Relaxed structures from a DFT study of Cd on Sn's site in SnO2 (P42/mnm)

They can include metastable forms and reference structures, such as a clean host or a free molecule. Learned potentials proposed many of the starting structures, and made any amorphous part.

A periodic cell (CdO48Sn23, charge -2), relaxed in r2SCAN:
72
Lattice="9.5187 0 0 0 9.5187 0 0 0 9.6027" pbc="T T T"
O 3.846 0.924 1.607
Sn 2.385 2.384 1.593
Sn 7.144 2.375 1.61
O 0.928 3.848 1.607
O 5.688 3.834 1.608
O 3.833 5.685 1.609
O 8.593 5.67 1.608
Sn 2.376 7.144 1.61
Sn 7.137 7.135 1.593
O 5.675 8.594 1.607
O 8.536 0.978 1.755
O 0.983 8.54 1.755
Sn 0.001 0 3.193
Sn 4.761 0 3.204
O 1.471 1.472 3.208
O 6.156 1.498 3.222
O 3.31 3.307 3.202
O 8.024 3.361 3.222
Sn 0.001 4.759 3.205
Sn 4.761 4.759 3.201
O 1.496 6.158 3.223
O 6.211 6.212 3.201
O 3.364 8.021 3.222
O 8.05 8.046 3.208
O 3.815 0.906 4.8
O 8.591 0.927 4.799
Sn 2.38 2.378 4.8
Sn 7.142 2.378 4.799
O 0.909 3.815 4.8
O 5.68 3.841 4.8
O 3.841 5.678 4.8
O 8.612 5.702 4.8
Sn 2.379 7.141 4.8
Sn 7.142 7.14 4.799
O 0.93 8.592 4.8
O 5.706 8.612 4.8
Sn 0.001 0 6.406
Sn 4.761 0 6.396
O 1.471 1.472 6.392
O 6.156 1.498 6.377
O 3.309 3.307 6.398
O 8.024 3.361 6.377
Sn 0.001 4.759 6.396
Sn 4.76 4.76 6.399
O 1.496 6.158 6.378
O 6.211 6.212 6.398
O 3.364 8.022 6.378
O 8.05 8.047 6.391
O 8.536 0.979 7.844
O 0.981 8.54 7.845
O 3.847 0.925 7.992
Sn 2.385 2.384 8.007
Sn 7.144 2.376 7.989
O 0.928 3.848 7.993
O 5.688 3.834 7.991
O 3.832 5.686 7.991
O 8.592 5.67 7.992
Sn 2.375 7.144 7.99
Sn 7.136 7.135 8.006
O 5.675 8.594 7.993
Cd 0 0.002 9.601
Sn 4.76 0 9.601
O 1.54 1.543 9.601
O 6.198 1.47 9.601
O 3.341 3.337 9.601
O 8.052 3.319 9.601
Sn 0.001 4.76 9.601
Sn 4.76 4.76 9.601
O 1.469 6.199 9.601
O 6.179 6.183 9.601
O 3.322 8.049 9.601
O 7.984 7.974 9.601

A periodic cell (CdO48Sn23, atomic moments summing to 1.8 μB), relaxed in r2SCAN:
72
Lattice="9.5187 0 0 0 9.5187 0 0 0 9.6027" pbc="T T T"
O 3.841 0.926 1.603
Sn 2.389 2.388 1.611
Sn 7.126 2.394 1.597
O 0.931 3.843 1.603
O 5.68 3.842 1.599
O 3.841 5.676 1.599
O 8.59 5.675 1.603
Sn 2.395 7.125 1.597
Sn 7.132 7.13 1.611
O 5.68 8.592 1.603
O 8.564 0.947 1.687
O 0.957 8.569 1.69
Sn 4.761 0 3.202
O 1.458 1.462 3.205
O 6.202 1.469 3.202
O 3.311 3.307 3.205
O 8.053 3.315 3.202
Sn 0.001 4.759 3.203
Sn 4.761 4.759 3.205
O 1.467 6.202 3.202
O 6.21 6.211 3.205
O 3.321 8.05 3.202
O 8.061 8.058 3.205
Sn 0.002 9.518 3.219
O 3.831 0.921 4.8
O 8.588 0.929 4.8
Sn 2.382 2.381 4.8
Sn 7.136 2.383 4.801
O 0.924 3.833 4.8
O 5.685 3.837 4.8
O 3.835 5.681 4.8
O 8.597 5.685 4.8
Sn 2.385 7.135 4.798
Sn 7.138 7.137 4.8
O 0.933 8.589 4.801
O 5.689 8.598 4.8
Sn 0 0.001 6.381
Sn 4.76 0 6.397
O 1.46 1.46 6.395
O 6.2 1.469 6.398
O 3.31 3.308 6.394
O 8.054 3.317 6.398
Sn 0.001 4.76 6.397
Sn 4.76 4.76 6.394
O 1.467 6.204 6.398
O 6.21 6.212 6.395
O 3.319 8.05 6.397
O 8.062 8.057 6.394
O 8.564 0.95 7.91
O 0.954 8.569 7.913
O 3.84 0.926 7.997
Sn 2.389 2.389 7.988
Sn 7.125 2.394 8.003
O 0.931 3.844 7.997
O 5.679 3.843 8
O 3.84 5.677 8.001
O 8.59 5.675 7.997
Sn 2.395 7.125 8.003
Sn 7.132 7.131 7.988
O 5.68 8.592 7.997
Cd 0.001 0 9.601
Sn 4.76 0.001 9.601
O 1.5 1.509 9.601
O 6.212 1.461 9.601
O 3.312 3.308 9.601
O 8.063 3.305 9.601
Sn 0.001 4.76 9.601
Sn 4.76 4.76 9.601
O 1.458 6.214 9.601
O 6.208 6.211 9.601
O 8.021 8.01 9.601
O 3.308 8.059 9.601

A periodic cell (CdO48Sn23, charge -1, atomic moments summing to 0.9 μB), relaxed in r2SCAN:
72
Lattice="9.5187 0 0 0 9.5187 0 0 0 9.6027" pbc="T T T"
O 6.197 1.467 0.005
O 8.056 3.306 0.003
O 3.83 0.921 1.599
Sn 2.374 2.382 1.6
Sn 7.138 2.376 1.62
O 0.925 3.849 1.606
O 5.688 3.837 1.599
O 3.835 5.675 1.603
O 8.582 5.671 1.6
Sn 2.385 7.131 1.585
Sn 7.126 7.134 1.599
O 5.673 8.597 1.605
O 8.528 0.968 1.737
O 0.971 8.588 1.696
Sn 4.753 0.007 3.202
Sn 9.488 0.024 3.204
O 1.457 1.468 3.208
O 6.156 1.496 3.228
O 3.309 3.3 3.199
O 8.027 3.348 3.228
Sn 4.763 4.747 3.201
Sn 9.508 4.761 3.201
O 1.464 6.196 3.191
O 6.205 6.21 3.201
O 3.331 8.04 3.193
O 8.061 8.041 3.203
O 3.815 0.911 4.804
O 8.583 0.923 4.826
Sn 2.376 2.38 4.798
Sn 7.135 2.378 4.81
O 0.916 3.828 4.792
O 5.681 3.839 4.81
O 3.832 5.673 4.787
O 8.597 5.69 4.804
Sn 2.38 7.136 4.784
Sn 7.135 7.138 4.796
O 0.932 8.592 4.77
O 5.696 8.607 4.792
O 1.454 1.472 6.392
O 6.185 1.473 6.403
O 3.308 3.304 6.396
O 8.049 3.32 6.404
Sn 0.004 4.756 6.395
Sn 4.75 4.765 6.395
O 1.488 6.167 6.366
O 6.205 6.214 6.396
O 3.355 8.021 6.367
O 8.051 8.05 6.388
Sn 0.025 9.49 6.393
Sn 4.758 9.51 6.395
O 8.553 0.936 7.9
O 0.979 8.539 7.859
O 3.838 0.919 7.992
Sn 2.384 2.381 7.995
Sn 7.129 2.383 8.011
O 0.933 3.849 7.995
O 5.681 3.839 7.993
O 3.827 5.678 7.996
O 8.589 5.669 7.991
Sn 2.376 7.137 7.976
Sn 7.137 7.132 7.997
O 5.68 8.593 7.995
O 1.498 1.536 9.596
O 3.325 3.314 9.601
Sn 4.756 4.756 9.598
Sn 9.515 4.757 9.599
O 1.457 6.207 9.594
O 6.189 6.197 9.597
O 3.317 8.047 9.59
O 8.005 7.991 9.602
Sn 4.757 9.515 9.598
Cd 9.517 9.516 9.598

A periodic cell (CdO96Sn47, charge -2), relaxed in r2SCAN:
144
Lattice="-9.5187 -9.5187 0 9.5187 -9.5187 0 0 -9.5187 9.6027" pbc="T T T"
O -1.473 -15.712 0
Sn 0.002 -14.29 0
O -3.304 -12.822 0
O 1.449 -12.816 0
O -6.193 -10.993 0
O -1.453 -10.972 0
O 3.298 -10.968 0
Sn -4.772 -9.517 0
Sn 0 -9.519 0
Sn 4.771 -9.521 0
O -3.298 -8.07 0
O 1.453 -8.066 0
O -7.979 -7.977 0
O 6.192 -8.044 0
O -6.178 -6.179 0
O -1.449 -6.221 0
O 3.304 -6.215 0
Sn -4.759 -4.76 0
Sn 4.759 -4.759 0
Sn -0.003 -4.747 0
O -3.34 -3.34 0
O 1.473 -3.326 0
O -1.538 -1.542 0
Cd -0.001 0.001 0
Sn -2.374 -16.663 1.612
Sn 2.382 -16.655 1.592
O -3.837 -15.2 1.601
O 0.931 -15.177 1.612
O -5.682 -13.355 1.601
O -0.922 -13.341 1.595
O 3.828 -13.348 1.608
Sn -7.145 -11.893 1.612
Sn -2.381 -11.899 1.601
Sn 2.38 -11.899 1.601
Sn 7.136 -11.901 1.592
O -3.822 -10.441 1.595
O 0.923 -10.442 1.6
O 5.659 -10.449 1.612
O -5.659 -8.589 1.612
O -0.923 -8.596 1.6
O 3.822 -8.597 1.595
Sn -2.38 -7.139 1.601
Sn 2.381 -7.138 1.601
O -3.828 -5.69 1.608
O 0.922 -5.697 1.595
O -0.931 -3.861 1.613
O -0.983 -18.056 1.757
O -8.537 -10.5 1.756
O -1.469 -20.508 3.211
Sn 0 -19.038 3.186
O 1.469 -17.568 3.211
O -3.367 -17.538 3.223
O -6.216 -15.735 3.207
O -1.499 -15.671 3.223
O 3.309 -15.729 3.195
Sn -4.76 -14.278 3.205
Sn -0.006 -14.272 3.202
Sn 4.759 -14.278 3.195
O -8.02 -12.885 3.223
O -3.303 -12.821 3.207
O 1.451 -12.818 3.201
O 6.209 -12.828 3.195
O -6.152 -11.018 3.223
O -1.457 -10.976 3.198
O 3.299 -10.97 3.201
Sn -4.753 -9.525 3.202
Sn 0 -9.519 3.207
Sn 4.753 -9.512 3.202
O -3.299 -8.068 3.201
O 1.457 -8.062 3.198
O -1.451 -6.22 3.201
Sn 0.006 -4.766 3.202
O -0.918 -22.865 4.797
O -3.826 -19.955 4.797
O 0.926 -19.963 4.816
O -0.926 -18.112 4.816
O 3.826 -18.12 4.797
Sn -7.139 -16.658 4.81
Sn -2.379 -16.659 4.798
Sn 2.379 -16.658 4.793
O -3.838 -15.199 4.811
O 0.918 -15.211 4.797
O 5.681 -15.199 4.792
O -5.681 -13.357 4.811
O 3.838 -13.357 4.792
O -0.918 -13.346 4.806
Sn -7.14 -11.898 4.798
Sn -2.379 -11.898 4.81
Sn 2.379 -11.898 4.804
Sn 7.139 -11.898 4.793
O -3.827 -10.436 4.805
O 0.926 -10.444 4.787
O -0.926 -8.593 4.787
O 3.826 -8.601 4.806
Sn -2.379 -7.14 4.804
O 0.918 -5.692 4.806
Sn -0.006 -23.791 6.4
O 1.451 -22.336 6.401
O -1.457 -20.495 6.404
O 3.299 -20.489 6.401
Sn -4.753 -19.044 6.4
Sn 0 -19.038 6.396
Sn 4.753 -19.031 6.4
O -3.299 -17.586 6.401
O 1.457 -17.58 6.404
O 6.152 -17.538 6.38
O -6.209 -15.729 6.407
O -1.451 -15.739 6.401
O 3.303 -15.735 6.396
O 8.02 -15.671 6.38
Sn -4.759 -14.278 6.407
Sn 0.006 -14.285 6.4
Sn 4.759 -14.278 6.398
O 1.499 -12.885 6.38
O -3.309 -12.828 6.407
O 6.216 -12.821 6.396
O -1.469 -10.989 6.392
O 3.367 -11.018 6.38
Sn 0 -9.519 6.417
O 1.469 -8.049 6.392
O 8.536 -18.056 7.846
O 0.982 -10.5 7.846
O 0.931 -24.696 7.99
O -0.922 -22.86 8.008
O 3.828 -22.866 7.994
Sn -2.381 -21.418 8.002
Sn 2.38 -21.418 8.002
O -3.822 -19.959 8.007
O 0.923 -19.96 8.002
O 5.659 -19.968 7.99
O -5.659 -18.107 7.99
O -0.923 -18.115 8.002
O 3.822 -18.116 8.007
Sn -7.136 -16.655 8.01
Sn -2.38 -16.658 8.002
Sn 2.381 -16.657 8.002
Sn 7.145 -16.663 7.991
O -3.828 -15.209 7.994
O 0.922 -15.215 8.007
O 5.682 -15.2 8.001
O -0.931 -13.38 7.99
O 3.836 -13.356 8.001
Sn -2.382 -11.901 8.01
Sn 2.374 -11.893 7.991

A periodic cell (CdO96Sn47, atomic moments summing to 1.8 μB), relaxed in r2SCAN:
144
Lattice="-9.5187 -9.5187 0 9.5187 -9.5187 0 0 -9.5187 9.6027" pbc="T T T"
O 1.498 -17.533 0.001
O -1.455 -15.734 0
Sn 0.003 -14.284 0
O -3.306 -12.825 0
O 1.456 -12.825 0
O -6.214 -10.976 0
O -1.455 -10.974 0
O 3.307 -10.975 0
Sn -4.765 -9.516 0
Sn 0 -9.519 0
Sn 4.765 -9.521 0
O -3.307 -8.063 0
O 1.455 -8.064 0
O 6.213 -8.061 0
O -6.209 -6.211 0
O -1.456 -6.213 0
O 3.306 -6.213 0
Sn -4.759 -4.76 0
Sn -0.003 -4.754 0
Sn 4.759 -4.76 0
O -3.31 -3.308 0
O 1.456 -3.304 0.001
O -1.498 -1.504 -0.001
Cd 0 0 0
Sn 2.385 -16.653 1.614
Sn -2.388 -16.648 1.601
O -3.837 -15.2 1.601
O 0.929 -15.196 1.606
O -5.682 -13.357 1.6
O -0.926 -13.354 1.598
O 3.835 -13.354 1.601
Sn -7.129 -11.907 1.601
Sn -2.381 -11.9 1.599
Sn 2.38 -11.899 1.599
Sn 7.134 -11.903 1.614
O -3.835 -10.444 1.598
O 0.926 -10.444 1.596
O 5.679 -10.446 1.606
O -5.679 -8.591 1.606
O -0.926 -8.594 1.596
O 3.835 -8.594 1.598
Sn -2.381 -7.139 1.599
Sn 2.381 -7.138 1.599
O -3.835 -5.684 1.601
O 0.926 -5.683 1.598
O -0.93 -3.842 1.607
O -0.957 -18.093 1.696
O -8.569 -10.47 1.695
O -1.459 -20.499 3.213
Sn -0.001 -19.037 3.226
O -3.319 -17.571 3.207
O 1.458 -17.577 3.213
O -6.213 -15.732 3.199
O -1.465 -15.72 3.206
O 3.308 -15.73 3.208
Sn -4.759 -14.278 3.204
Sn 0 -14.275 3.201
Sn 4.759 -14.278 3.201
O -8.055 -12.836 3.206
O -3.306 -12.824 3.199
O 1.456 -12.824 3.199
O 6.211 -12.826 3.208
O -6.2 -10.985 3.206
O -1.454 -10.974 3.195
O 3.305 -10.976 3.199
Sn -4.757 -9.519 3.202
Sn 0 -9.519 3.192
Sn 4.756 -9.519 3.201
O -3.306 -8.062 3.199
O 1.455 -8.063 3.195
O -1.456 -6.215 3.199
Sn 0 -4.763 3.201
Sn -2.38 -21.418 4.808
Sn 2.381 -21.417 4.804
O 0.927 -19.964 4.82
O -0.928 -18.111 4.82
O 3.833 -18.114 4.802
Sn -2.38 -16.656 4.805
Sn 2.38 -16.658 4.807
O -3.835 -15.202 4.802
O 0.924 -15.203 4.802
O 5.684 -15.202 4.8
O -5.684 -13.354 4.803
O -0.925 -13.354 4.801
O 3.835 -13.354 4.8
O 8.594 -13.354 4.802
Sn -2.38 -11.898 4.796
Sn 2.38 -11.9 4.798
O -3.834 -10.442 4.801
O 0.928 -10.445 4.783
O 5.685 -10.443 4.801
O -0.927 -8.593 4.783
O 3.834 -8.595 4.801
Sn -2.381 -7.139 4.798
Sn 2.38 -7.138 4.795
O 0.924 -5.684 4.801
Sn 0 -23.793 6.401
O 1.456 -22.342 6.404
O -1.455 -20.493 6.407
O 3.305 -20.494 6.404
Sn -4.756 -19.038 6.402
Sn 0 -19.038 6.411
Sn 4.756 -19.037 6.401
O -3.305 -17.581 6.404
O 1.454 -17.582 6.408
O 6.2 -17.571 6.396
O -6.211 -15.73 6.395
O -1.456 -15.733 6.404
O 3.305 -15.733 6.404
O 8.054 -15.721 6.397
Sn -4.76 -14.278 6.402
Sn 0 -14.281 6.401
Sn 4.759 -14.279 6.399
O -3.308 -12.826 6.395
O 1.465 -12.836 6.396
O 6.213 -12.824 6.404
O -1.459 -10.98 6.39
O 3.319 -10.985 6.396
Sn 0 -9.519 6.376
O 1.459 -8.058 6.389
O 8.569 -18.086 7.908
O 0.956 -10.465 7.907
O 0.93 -24.714 7.996
O -0.926 -22.873 8.005
O 3.835 -22.873 8.002
Sn -2.381 -21.419 8.004
Sn 2.381 -21.418 8.004
O -3.835 -19.963 8.004
O 0.926 -19.963 8.006
O 5.679 -19.965 7.997
O -5.679 -18.11 7.997
O -0.926 -18.112 8.007
O 3.835 -18.113 8.005
Sn -7.134 -16.653 7.989
Sn -2.38 -16.657 8.004
Sn 2.381 -16.657 8.004
Sn 7.129 -16.649 8.002
O -3.835 -15.203 8.002
O 0.925 -15.202 8.005
O 5.681 -15.2 8.002
O -0.929 -13.361 7.996
O 3.837 -13.357 8.002
Sn -2.385 -11.904 7.989
Sn 2.388 -11.908 8.002

A periodic cell (CdO96Sn47, charge -1, atomic moments summing to 0.9 μB), relaxed in r2SCAN:
144
Lattice="-9.5187 -9.5187 0 9.5187 -9.5187 0 0 -9.5187 9.6027" pbc="T T T"
O 1.511 -17.507 -0.001
O -1.463 -15.725 0.004
Sn 0.001 -14.286 0.002
O -3.306 -12.822 0.001
O 1.451 -12.82 -0.001
O 6.19 -12.844 0
O -1.454 -10.972 0
Sn -4.767 -9.518 -0.001
Sn -0.001 -9.518 0
Sn 4.767 -9.518 0.002
O -3.304 -8.065 0.003
O 1.453 -8.064 0.001
O 6.202 -8.05 0.004
O -6.19 -6.193 0.001
O -1.452 -6.216 0.002
O 3.305 -6.214 0
Sn -4.76 -4.759 0.001
Sn -0.002 -4.75 -0.001
Sn 4.759 -4.759 0.001
O -1.515 -1.525 0.002
Cd 0 0 0.001
Sn -2.382 -16.655 1.621
Sn 2.382 -16.652 1.603
O -3.839 -15.196 1.604
O 0.928 -15.184 1.613
O -5.686 -13.354 1.6
O 3.835 -13.354 1.607
O -0.926 -13.345 1.597
Sn -7.139 -11.897 1.595
Sn -2.381 -11.897 1.601
Sn 2.383 -11.901 1.598
Sn 7.131 -11.901 1.603
O -3.83 -10.441 1.598
O 0.927 -10.445 1.594
O 5.668 -10.443 1.612
O -5.67 -8.59 1.608
O -0.925 -8.594 1.599
O 3.825 -8.594 1.598
Sn -2.379 -7.14 1.602
Sn 2.378 -7.137 1.601
O -3.828 -5.688 1.605
O 0.925 -5.687 1.598
O -0.934 -3.854 1.609
O -0.986 -18.064 1.741
O -8.562 -10.453 1.702
O -1.458 -20.508 3.213
Sn -0.029 -19.009 3.212
O 1.464 -17.571 3.214
O -3.36 -17.541 3.231
O -6.218 -15.728 3.202
O -1.493 -15.68 3.23
O 3.314 -15.733 3.204
Sn -4.764 -14.272 3.205
Sn -0.008 -14.271 3.205
Sn 4.766 -14.285 3.2
O -8.054 -12.837 3.204
O -3.31 -12.818 3.202
O 1.457 -12.827 3.195
O 6.212 -12.83 3.204
O -6.194 -10.989 3.205
O -1.456 -10.972 3.197
O 3.31 -10.976 3.195
Sn -4.756 -9.52 3.201
Sn 0.003 -9.521 3.195
Sn 4.752 -9.51 3.205
O -3.298 -8.069 3.203
O 1.453 -8.061 3.197
O -1.447 -6.223 3.204
Sn 0.001 -4.762 3.201
Sn 2.368 -21.405 4.8
O -3.825 -19.956 4.796
O 0.916 -19.95 4.811
O -0.939 -18.101 4.836
O 3.834 -18.114 4.801
Sn 2.38 -16.658 4.802
Sn -2.391 -16.647 4.811
O -8.594 -15.199 4.802
O -3.845 -15.19 4.809
O 0.92 -15.21 4.797
O 5.693 -15.21 4.801
O 3.845 -13.364 4.794
O 8.593 -13.356 4.802
O -5.694 -13.345 4.803
O -0.921 -13.345 4.807
Sn -2.381 -11.897 4.802
Sn 2.39 -11.908 4.793
Sn 7.139 -11.899 4.802
O 0.938 -10.454 4.768
O -3.835 -10.441 4.803
O -0.916 -8.604 4.792
O 3.825 -8.598 4.808
Sn -2.369 -7.15 4.804
Sn 2.379 -7.137 4.802
Sn -0.002 -23.792 6.402
O 1.446 -22.331 6.4
O -1.454 -20.494 6.407
O 3.297 -20.485 6.401
Sn -4.753 -19.044 6.399
Sn -0.004 -19.034 6.409
Sn 4.755 -19.035 6.402
O -3.311 -17.578 6.409
O 1.455 -17.582 6.407
O 6.194 -17.567 6.399
O -6.212 -15.725 6.4
O -1.458 -15.728 6.409
O 3.309 -15.737 6.402
O 8.053 -15.717 6.4
Sn -4.767 -14.27 6.404
Sn 0.007 -14.284 6.399
Sn 4.764 -14.283 6.399
O 1.493 -12.876 6.374
O -3.314 -12.822 6.4
O 6.217 -12.826 6.402
O -1.466 -10.982 6.39
O 3.359 -11.013 6.373
Sn 0.028 -9.546 6.392
O 1.459 -8.047 6.391
O 8.567 -18.097 7.901
O 0.983 -10.494 7.863
O 0.934 -24.7 7.994
O -0.926 -22.868 8.006
O 3.827 -22.867 7.999
Sn -2.379 -21.417 8.003
Sn 2.378 -21.415 8.002
O -3.826 -19.961 8.005
O 0.924 -19.96 8.005
O 5.668 -19.965 7.995
O -5.67 -18.112 7.993
O -0.928 -18.11 8.01
O 3.829 -18.113 8.006
Sn -7.132 -16.653 8.001
Sn -2.384 -16.654 8.006
Sn 2.38 -16.658 8.003
Sn 7.139 -16.658 8.009
O -3.836 -15.201 7.997
O 0.925 -15.209 8.006
O 5.685 -15.201 8.004
O -0.928 -13.37 7.992
O 3.838 -13.359 8
Sn -2.383 -11.903 8.001
Sn 2.382 -11.9 7.983
O -6.202 -20.505 9.599
O 3.303 -20.489 9.601
O 1.462 -12.83 9.6

A periodic cell (CdO48Sn23, net moment 2 μB), relaxed in HSE06:
72
Lattice="9.5187 0 0 0 9.5187 0 0 0 9.6027" pbc="T T T"
O 3.843 0.925 1.601
Sn 2.386 2.385 1.611
Sn 7.13 2.39 1.601
O 0.929 3.846 1.601
O 5.679 3.843 1.598
O 3.841 5.676 1.598
O 8.592 5.674 1.601
Sn 2.391 7.129 1.599
Sn 7.135 7.134 1.611
O 5.677 8.593 1.601
O 8.571 0.943 1.679
O 0.95 8.575 1.681
Sn 0.001 0 3.21
Sn 4.76 0 3.198
O 1.461 1.465 3.205
O 6.205 1.469 3.203
O 3.307 3.304 3.204
O 8.053 3.312 3.203
Sn 0.001 4.759 3.198
Sn 4.761 4.759 3.203
O 1.469 6.207 3.204
O 6.213 6.214 3.204
O 3.315 8.049 3.204
O 8.058 8.056 3.205
O 3.836 0.918 4.799
O 8.595 0.922 4.801
Sn 2.379 2.378 4.8
Sn 7.139 2.381 4.799
O 0.921 3.837 4.8
O 5.682 3.84 4.8
O 3.839 5.679 4.799
O 8.6 5.681 4.799
Sn 2.382 7.138 4.801
Sn 7.141 7.141 4.8
O 0.925 8.597 4.799
O 5.684 8.601 4.8
Sn 0.001 0 6.389
Sn 4.76 0 6.401
O 1.463 1.463 6.394
O 6.205 1.47 6.396
O 3.307 3.304 6.396
O 8.052 3.312 6.396
Sn 0.001 4.759 6.401
Sn 4.76 4.76 6.397
O 1.468 6.207 6.396
O 6.213 6.215 6.396
O 3.316 8.05 6.396
O 8.059 8.054 6.394
O 8.571 0.944 7.919
O 0.948 8.575 7.921
O 3.844 0.925 7.999
Sn 2.386 2.385 7.989
Sn 7.13 2.39 8
O 0.929 3.845 7.999
O 5.679 3.843 8.001
O 3.841 5.676 8.001
O 8.591 5.673 7.999
Sn 2.391 7.129 7.998
Sn 7.135 7.134 7.989
O 5.678 8.594 7.999
Cd 0.001 0 9.601
Sn 4.76 0 9.601
O 1.499 1.505 9.601
O 6.216 1.464 9.601
O 3.309 3.305 9.601
O 8.059 3.301 9.601
Sn 0.001 4.759 9.601
Sn 4.76 4.759 9.601
O 1.462 6.218 9.601
O 6.212 6.213 9.601
O 8.021 8.014 9.601
O 3.304 8.055 9.6

A periodic cell (CdO48Sn23, charge -2), relaxed in HSE06:
72
Lattice="9.5187 0 0 0 9.5187 0 0 0 9.6027" pbc="T T T"
O 3.851 0.923 1.606
Sn 2.384 2.383 1.588
Sn 7.15 2.37 1.615
O 5.688 3.833 1.609
O 0.926 3.852 1.606
O 3.832 5.686 1.609
O 8.594 5.666 1.606
Sn 2.371 7.149 1.616
Sn 7.137 7.136 1.588
O 5.67 8.595 1.606
O 8.539 0.977 1.756
O 0.981 8.541 1.756
Sn 0.001 0 3.185
Sn 4.76 0 3.202
O 1.477 1.478 3.207
O 6.16 1.498 3.225
O 3.307 3.304 3.2
O 8.024 3.358 3.225
Sn 0.001 4.759 3.202
Sn 4.76 4.759 3.198
O 1.496 6.161 3.225
O 6.214 6.214 3.2
O 3.361 8.022 3.225
O 8.044 8.041 3.207
O 3.82 0.905 4.8
O 8.597 0.921 4.8
Sn 2.378 2.377 4.8
Sn 7.145 2.375 4.8
O 0.908 3.821 4.8
O 5.676 3.845 4.8
O 3.844 5.674 4.8
O 8.613 5.698 4.799
Sn 2.376 7.144 4.8
Sn 7.142 7.141 4.8
O 0.923 8.598 4.8
O 5.7 8.614 4.8
Sn 0.001 0 6.414
Sn 4.76 0 6.398
O 1.477 1.477 6.393
O 6.159 1.497 6.374
O 3.307 3.305 6.4
O 8.024 3.358 6.375
Sn 0.001 4.759 6.397
Sn 4.76 4.76 6.401
O 1.497 6.161 6.375
O 6.213 6.214 6.4
O 3.361 8.022 6.375
O 8.044 8.041 6.393
O 8.538 0.978 7.843
O 0.981 8.541 7.844
O 3.851 0.924 7.993
Sn 2.384 2.383 8.011
Sn 7.15 2.37 7.984
O 5.688 3.833 7.991
O 0.926 3.852 7.994
O 3.832 5.686 7.991
O 8.594 5.666 7.993
Sn 2.37 7.15 7.985
Sn 7.137 7.136 8.011
O 5.67 8.595 7.994
Cd 0 0.001 9.601
Sn 4.76 0 9.601
O 1.547 1.548 9.601
O 6.204 1.471 9.601
O 3.343 3.34 9.601
O 8.05 3.314 9.601
Sn 0.001 4.759 9.601
Sn 4.76 4.76 9.601
O 1.47 6.205 9.601
O 6.177 6.179 9.601
O 3.316 8.048 9.601
O 7.976 7.969 9.601

A periodic cell (CdO48Sn23, charge -1, net moment 1 μB), relaxed in HSE06:
72
Lattice="9.5187 0 0 0 9.5187 0 0 0 9.6027" pbc="T T T"
O 6.211 1.463 0.004
O 8.06 3.307 0.004
O 3.848 0.928 1.601
Sn 2.387 2.39 1.598
Sn 7.141 2.378 1.618
O 5.687 3.836 1.605
O 0.927 3.852 1.605
O 3.841 5.677 1.605
O 8.589 5.669 1.601
Sn 2.389 7.131 1.583
Sn 7.131 7.133 1.598
O 5.67 8.594 1.605
O 8.543 0.972 1.733
O 0.946 8.578 1.684
Sn 4.758 0.006 3.197
Sn 9.493 0.027 3.204
O 1.471 1.466 3.206
O 6.177 1.488 3.228
O 3.309 3.303 3.202
O 8.034 3.34 3.228
Sn 4.767 4.753 3.2
Sn 9.515 4.762 3.198
O 1.468 6.207 3.193
O 6.215 6.212 3.202
O 8.056 8.046 3.207
O 3.315 8.05 3.193
O 3.832 0.913 4.803
O 8.593 0.925 4.826
Sn 2.383 2.381 4.799
Sn 7.138 2.382 4.81
O 0.916 3.833 4.794
O 5.68 3.842 4.81
O 3.841 5.677 4.788
O 8.605 5.686 4.803
Sn 2.383 7.137 4.788
Sn 7.139 7.137 4.799
O 0.928 8.594 4.772
O 5.689 8.606 4.794
O 1.465 1.473 6.391
O 6.206 1.468 6.405
O 3.306 3.307 6.396
O 8.053 3.312 6.405
Sn 0.007 4.757 6.4
Sn 4.754 4.766 6.398
O 1.486 6.178 6.37
O 6.212 6.216 6.396
O 3.344 8.031 6.37
O 8.049 8.053 6.391
Sn 0.029 9.491 6.394
Sn 4.763 9.513 6.4
O 8.575 0.941 7.913
O 0.977 8.546 7.865
O 3.851 0.924 7.993
Sn 2.391 2.385 8
Sn 7.132 2.388 8.016
O 0.932 3.849 7.997
O 5.681 3.841 7.992
O 3.834 5.684 7.993
O 8.594 5.667 7.992
Sn 2.38 7.141 7.979
Sn 7.135 7.129 8
O 5.673 8.591 7.997
Cd 0.001 0 9.6
Sn 4.76 0 9.601
O 1.529 1.531 9.6
O 3.33 3.326 9.6
Sn 0.001 4.759 9.6
Sn 4.761 4.759 9.6
O 1.462 6.212 9.594
O 6.191 6.192 9.6
O 7.993 7.987 9.6
O 3.31 8.056 9.593
